W2TaRu2Co (P-3m1)

W2TaRu2Co was derived from Ti2TaRu2Co (P-3m1; itself made from TiRu by substitution) by replacing Ti by W.

VASP relaxed the cell in PBEsol, with PBE PAW potentials (Co, Ru_pv, Ta_pv, W_sv), a 450 eV cutoff, Gaussian smearing of 0.1 eV. That geometry also served for the hybrid HSE06 (VASP) and r2SCAN+SOC (VASP).

Computing times, on virtual CPUs of a shared Intel Xeon server
Method | k-points | One run
PBEsol (VASP) | 9×9×7 | not given
r2SCAN+SOC (VASP) | 9×9×7 | not given
TASK (VASP) | 9×9×7 | not given
r2SCAN (Quantum ESPRESSO) | 9×9×7 | 12 min on 16 CPUs
HSE06 (VASP) | 8×8×6 | not given
PBEsol+DMFT (w2dynamics) | 12×12×8 | not given
One run is the wall time to compute the 6-atom cell from scratch, at fixed geometry with those k-points, plus any analysis of its bands, orbitals and charges, which differs between methods. HSE06 (VASP) takes its exact exchange from every second k-point along each axis. DMFT's k-points and times are for primitive cells, which can have fewer atoms, and one run covers its bands and all the iterations of its loop.

A machine-learned potential finds that this structure, once disturbed, distorts and gains at least 152 meV per atom. The anisotropy is the energy with the spins across an axis, as a mean over such directions, less that with them along it. Here that axis is the crystal's main axis of symmetry. It is the spin-orbit part alone, with no dipolar or shape energy, for a perfectly ordered crystal at 0 K, from the magnetic force theorem on a finer k-mesh than the one listed (in the first method, 17×17×12). In tests on 17 metals, PBEsol gave the measured sign for 16, but came within a factor of two for only 10. HSE06 tends to make a metal's bands too wide and its moments too large, so a GGA is often nearer to measurement. The spins were started parallel, and another order may lie lower.

Property | Method and value
Formation energy (eV/atom) | PBEsol gives 0.136
Spin moment per atom (μB) | PBEsol gives 0.18, HSE06 gives 0.64, r2SCAN+SOC gives 0.50
Volume per atom (Å³) | PBEsol gives 14.47
Magnetocrystalline anisotropy (positive for an easy axis), in meV/atom | PBEsol gives 0.190

It has no band gap in PBEsol, and the states at the Fermi level are mainly W d, Ru d and Co d. It has none in HSE06 either. Dynamical mean-field theory (PBEsol+DMFT in w2dynamics; U = 7.3 eV and J = 0.88 eV on Co d; U = 4.7 eV and J = 0.62 eV on Ru d) describes the paramagnet at 600 K. Such results depend on U and J. The paramagnet is a Fermi liquid. It has a mass enhancement of 1.4 and no large unscreened d moment.

At 0 K, the machine-learned potential PET-OMat-S finds it unstable against strain. In PBEsol it is unstable against its elements.

The crystal is trigonal (P-3m1). Its primitive cell in extended XYZ format, in Å:
6
Lattice="4.3097 0 0 -2.1549 3.7323 0 0 0 5.3987" pbc="T T T"
W 0 2.488 0.721
W 2.155 1.244 4.678
Co 0 0 0
Ru 2.155 1.244 1.934
Ru 0 2.488 3.464
Ta 0 0 2.699